Relaxed structures: Be2BiI

In Be2BiI, every I atom was replaced by Cl or Br. Each began in the structure of Be2BiI, and the atoms and the lattice relaxed within its symmetry.

Be2BiBr (P3m1), held on the lattice of Be2BiI, relaxed in PBE+D3(BJ) (VASP):
{"group": "P3m1", "cell": {"a": 4.121, "c": 6.839}, "sites": [["Be", "1a", 0, 0, 0.5351], ["Be", "1c", "2/3", "1/3", 0.9282], ["Bi", "1a", 0, 0, 0.8913], ["Br", "1c", "2/3", "1/3", 0.3954]]}
